Relaxed structures: Sb2Te

In Sb2Te, one Te atom in 12 (3-fold site) was replaced by S or Br. All runs used one cell of 36 atoms, in which the atoms and the lattice relaxed.

Sb2Te (P-3m1), relaxed in LDA (CP2K):
{"group": "P-3m1", "cell": {"a": 4.296, "c": 17.236}, "sites": [["Sb", "2c", 0, 0, 0.3471], ["Sb", "2d", "1/3", "2/3", 0.1124], ["Sb", "2d", "1/3", "2/3", 0.435], ["Te", "1a", 0, 0, 0], ["Te", "2d", "1/3", "2/3", 0.7897]]}

S substituting for Te (3-fold site) in Sb2Te (P-3m1), 1 in 12, relaxed in r2SCAN+D3(BJ) (our DFT code):
{"group": "P3m1", "cell": {"a": 8.574, "c": 17.77}, "sites": [["S", "1a", 0, 0, 0.8162], ["Sb", "1a", 0, 0, 0.1076], ["Sb", "1a", 0, 0, 0.434], ["Sb", "1b", "1/3", "2/3", 0.3494], ["Sb", "1b", "1/3", "2/3", 0.6507], ["Sb", "1c", "2/3", "1/3", 0.5717], ["Sb", "1c", "2/3", "1/3", 0.8837], ["Sb", "3d", 0.0001, 0.5, 0.435], ["Sb", "3d", 0.0024, 0.5012, 0.1087], ["Sb", "3d", 0.1599, 0.3197, 0.8879], ["Sb", "3d", 0.166, 0.332, 0.5663], ["Sb", "3d", 0.3286, 0.1643, 0.6544], ["Sb", "3d", 0.3341, 0.1671, 0.349], ["Te", "1b", "1/3", "2/3", 0.9934], ["Te", "1c", "2/3", "1/3", 0.203], ["Te", "3d", 0.0007, 0.5003, 0.7925], ["Te", "3d", 0.1666, 0.3333, 0.2043], ["Te", "3d", 0.334, 0.167, 0.9987]]}

S substituting for Te (3-fold site) in Sb2Te (P-3m1), 1 in 12, relaxed in rVV10 (our DFT code):
{"group": "P3m1", "cell": {"a": 8.779, "c": 17.969}, "sites": [["S", "1a", 0, 0, 0.8123], ["Sb", "1a", 0, 0, 0.109], ["Sb", "1a", 0, 0, 0.4327], ["Sb", "1b", "1/3", "2/3", 0.3476], ["Sb", "1b", "1/3", "2/3", 0.6529], ["Sb", "1c", "2/3", "1/3", 0.5731], ["Sb", "1c", "2/3", "1/3", 0.8843], ["Sb", "3d", 0.0023, 0.5011, 0.1094], ["Sb", "3d", 0.1595, 0.319, 0.886], ["Sb", "3d", 0.1659, 0.3317, 0.5685], ["Sb", "3d", 0.329, 0.1645, 0.6567], ["Sb", "3d", 0.334, 0.167, 0.3471], ["Sb", "3d", 0.5, 0.0001, 0.4335], ["Te", "1b", "1/3", "2/3", 0.9926], ["Te", "1c", "2/3", "1/3", 0.2041], ["Te", "3d", 0.0004, 0.5002, 0.792], ["Te", "3d", 0.1668, 0.3336, 0.2052], ["Te", "3d", 0.3336, 0.1668, 0.9987]]}

S substituting for Te (3-fold site) in Sb2Te (P-3m1), 1 in 12, relaxed in HSE06+D3(BJ) (our DFT code):
{"group": "P3m1", "cell": {"a": 8.441, "c": 17.1}, "sites": [["S", "1a", 0, 0, 0.809], ["Sb", "1a", 0, 0, 0.1107], ["Sb", "1a", 0, 0, 0.4351], ["Sb", "1b", "1/3", "2/3", 0.3481], ["Sb", "1b", "1/3", "2/3", 0.652], ["Sb", "1c", "2/3", "1/3", 0.5713], ["Sb", "1c", "2/3", "1/3", 0.8832], ["Sb", "3d", 0.0026, 0.5013, 0.1107], ["Sb", "3d", 0.1597, 0.3195, 0.8848], ["Sb", "3d", 0.1659, 0.3318, 0.5645], ["Sb", "3d", 0.3268, 0.1634, 0.6564], ["Sb", "3d", 0.3346, 0.1673, 0.3471], ["Sb", "3d", 0.5002, 0.0005, 0.4368], ["Te", "1b", "1/3", "2/3", 0.9921], ["Te", "1c", "2/3", "1/3", 0.208], ["Te", "3d", 0.0009, 0.5005, 0.7878], ["Te", "3d", 0.1667, 0.3334, 0.2098], ["Te", "3d", 0.3339, 0.167, 0.9988]]}

S substituting for Te (3-fold site) in Sb2Te (P-3m1), 1 in 12, relaxed in LDA (CP2K):
{"group": "P3m1", "cell": {"a": 8.553, "c": 17.205}, "sites": [["S", "1a", 0, 0, 0.8062], ["Sb", "1a", 0, 0, 0.1109], ["Sb", "1a", 0, 0, 0.4351], ["Sb", "1b", "1/3", "2/3", 0.348], ["Sb", "1b", "1/3", "2/3", 0.6528], ["Sb", "1c", "2/3", "1/3", 0.5714], ["Sb", "1c", "2/3", "1/3", 0.8843], ["Sb", "3d", 0.0025, 0.5012, 0.1103], ["Sb", "3d", 0.1595, 0.3189, 0.8841], ["Sb", "3d", 0.1658, 0.3315, 0.5661], ["Sb", "3d", 0.3285, 0.1642, 0.657], ["Sb", "3d", 0.3343, 0.1671, 0.3473], ["Sb", "3d", 0.5001, 0.0002, 0.4362], ["Te", "1b", "1/3", "2/3", 0.992], ["Te", "1c", "2/3", "1/3", 0.2082], ["Te", "3d", 0.0003, 0.5002, 0.7878], ["Te", "3d", 0.1669, 0.3337, 0.2096], ["Te", "3d", 0.3333, 0.1667, 0.9986]]}

Br substituting for Te (3-fold site) in Sb2Te (P-3m1), 1 in 12, relaxed in r2SCAN+D3(BJ) (our DFT code):
{"group": "P3m1", "cell": {"a": 8.635, "c": 17.67}, "sites": [["Br", "1a", 0, 0, 0.796], ["Sb", "1a", 0, 0, 0.1081], ["Sb", "1a", 0, 0, 0.4331], ["Sb", "1b", "1/3", "2/3", 0.3471], ["Sb", "1b", "1/3", "2/3", 0.65], ["Sb", "1c", "2/3", "1/3", 0.5647], ["Sb", "1c", "2/3", "1/3", 0.8876], ["Sb", "3d", 0.0006, 0.5003, 0.4326], ["Sb", "3d", 0.1667, 0.3334, 0.5646], ["Sb", "3d", 0.1708, 0.3416, 0.8936], ["Sb", "3d", 0.3325, 0.1663, 0.3475], ["Sb", "3d", 0.3334, 0.1667, 0.6499], ["Sb", "3d", 0.502, 0.0041, 0.1133], ["Te", "1b", "1/3", "2/3", 0.9932], ["Te", "1c", "2/3", "1/3", 0.2082], ["Te", "3d", 0.0028, 0.5014, 0.7958], ["Te", "3d", 0.166, 0.332, 0.2057], ["Te", "3d", 0.3356, 0.1678, 0.001]]}

Br substituting for Te (3-fold site) in Sb2Te (P-3m1), 1 in 12, relaxed in rVV10 (our DFT code):
{"group": "P3m1", "cell": {"a": 8.836, "c": 17.917}, "sites": [["Br", "1a", 0, 0, 0.7944], ["Sb", "1a", 0, 0, 0.1072], ["Sb", "1a", 0, 0, 0.4325], ["Sb", "1b", "1/3", "2/3", 0.3458], ["Sb", "1b", "1/3", "2/3", 0.6526], ["Sb", "1c", "2/3", "1/3", 0.5675], ["Sb", "1c", "2/3", "1/3", 0.8849], ["Sb", "3d", 0.0011, 0.5006, 0.4319], ["Sb", "3d", 0.1666, 0.3332, 0.5674], ["Sb", "3d", 0.1702, 0.3404, 0.8919], ["Sb", "3d", 0.3324, 0.1662, 0.3468], ["Sb", "3d", 0.3335, 0.1667, 0.653], ["Sb", "3d", 0.5018, 0.0036, 0.1145], ["Te", "1b", "1/3", "2/3", 0.9911], ["Te", "1c", "2/3", "1/3", 0.2088], ["Te", "3d", 0.0023, 0.5011, 0.7938], ["Te", "3d", 0.1658, 0.3316, 0.2059], ["Te", "3d", 0.3349, 0.1674, 0.9999]]}

Br substituting for Te (3-fold site) in Sb2Te (P-3m1), 1 in 12, relaxed in HSE06+D3(BJ) (our DFT code):
{"group": "P3m1", "cell": {"a": 8.506, "c": 17.003}, "sites": [["Br", "1a", 0, 0, 0.7916], ["Sb", "1a", 0, 0, 0.1097], ["Sb", "1a", 0, 0, 0.4348], ["Sb", "1b", "1/3", "2/3", 0.3453], ["Sb", "1b", "1/3", "2/3", 0.6519], ["Sb", "1c", "2/3", "1/3", 0.5641], ["Sb", "1c", "2/3", "1/3", 0.8849], ["Sb", "3d", 0.0008, 0.5004, 0.4342], ["Sb", "3d", 0.1666, 0.3333, 0.5634], ["Sb", "3d", 0.1703, 0.3406, 0.8916], ["Sb", "3d", 0.3324, 0.1662, 0.346], ["Sb", "3d", 0.333, 0.1665, 0.6522], ["Sb", "3d", 0.5018, 0.0036, 0.115], ["Te", "1b", "1/3", "2/3", 0.9934], ["Te", "1c", "2/3", "1/3", 0.2127], ["Te", "3d", 0.0029, 0.5015, 0.7904], ["Te", "3d", 0.1657, 0.3315, 0.2103], ["Te", "3d", 0.3363, 0.1682, 0.0008]]}

Br substituting for Te (3-fold site) in Sb2Te (P-3m1), 1 in 12, relaxed in LDA (CP2K):
{"group": "P3m1", "cell": {"a": 8.613, "c": 17.151}, "sites": [["Br", "1a", 0, 0, 0.7909], ["Sb", "1a", 0, 0, 0.1093], ["Sb", "1a", 0, 0, 0.4348], ["Sb", "1b", "1/3", "2/3", 0.3454], ["Sb", "1b", "1/3", "2/3", 0.6524], ["Sb", "1c", "2/3", "1/3", 0.5651], ["Sb", "1c", "2/3", "1/3", 0.885], ["Sb", "3d", 0.0012, 0.5006, 0.4339], ["Sb", "3d", 0.1666, 0.3332, 0.5648], ["Sb", "3d", 0.1702, 0.3403, 0.8909], ["Sb", "3d", 0.3323, 0.1661, 0.3466], ["Sb", "3d", 0.3336, 0.1668, 0.6527], ["Sb", "3d", 0.5018, 0.0037, 0.1148], ["Te", "1b", "1/3", "2/3", 0.9928], ["Te", "1c", "2/3", "1/3", 0.2127], ["Te", "3d", 0.0023, 0.5012, 0.79], ["Te", "3d", 0.1657, 0.3314, 0.21], ["Te", "3d", 0.3354, 0.1677, 0.0001]]}
